Computed properties of Ba6NiAg (P-31c)

Ba6NiAg was derived from Ba6NiCu (P-31c) by replacing Cu by Ag.

r2SCAN: meta-GGA DFT (our DFT code), gave the structure
PBEsol: plane-wave DFT (our DFT code), relaxed for itself
PET-OMat-S: machine-learned potential, relaxed for itself
BEEF-vdW: plane-wave DFT (VASP), relaxed for itself

Computing times, on virtual CPUs of a shared AMD EPYC server
Method | k-points | One run
r2SCAN (our DFT code) | 5×5×2 | 97 s on 2 CPUs
PBEsol (our DFT code) | 5×5×2 | 65 s on 1 CPU
BEEF-vdW (VASP) | 5×5×2 | not given
r2SCAN (our DFT code, second run) | 5×5×2 | 47 s on 2 CPUs
PET-OMat-S | n/a | under 1 s on 1 CPU
One run is the wall time to compute the 16-atom cell from scratch, at fixed geometry with those k-points, plus any analysis of its bands, orbitals and charges, which differs between methods.

The properties listed below are for a state with no moment on Ni. BEEF-vdW is a GGA with nonlocal correlation for dispersion forces, fitted with surface chemistry in mind. The density of states is a broadened average over interpolated bands, and can be 20% or more from the value at the Fermi level itself.

The crystal is trigonal (P-31c). Its primitive cell in extended XYZ format, in Å:
16
Lattice="7.9257 0 0 -3.9628 6.8638 0 0 0 15.2972" pbc="T T T"
Ni 0 0 0
Ni 0 0 7.649
Ag 0 4.576 3.824
Ag 3.963 2.288 11.473
Ba -1.256 2.177 1.834
Ba 5.219 4.687 13.463
Ba 2.705 4.688 1.834
Ba 1.257 2.176 13.463
Ba -1.45 6.863 1.834
Ba 5.412 0.001 13.463
Ba 1.45 6.863 5.815
Ba 2.513 0.001 9.482
Ba 1.256 2.177 5.815
Ba 2.707 4.687 9.482
Ba -2.705 4.688 5.815
Ba 6.668 2.176 9.482

Property | r2SCAN | PBEsol | PET-OMat-S | BEEF-vdW
Formation energy (eV/atom) | −0.032 | −0.035 | −0.058 | −0.092
Volume per atom (Å³) | 52.01 | 47.65 | 51.52 | 52.46
Bulk modulus (GPa) | 12 | 13 | 11 | n/a
Density of states within 0.4 eV of E_F (states/eV per atom) | 0.95 | 0.97 | n/a | 1.04
Shear modulus (GPa) | 6 | 7 | 6 | n/a
Debye temperature from elasticity (K) | 111 | 118 | 111 | n/a
Highest phonon at Γ (cm⁻¹) | n/a | 106 | 107 | n/a

It has no band gap in r2SCAN, and the states at the Fermi level are mainly Ba d and Ba s.

At 0 K, PBEsol finds no imaginary vibration at the zone centre.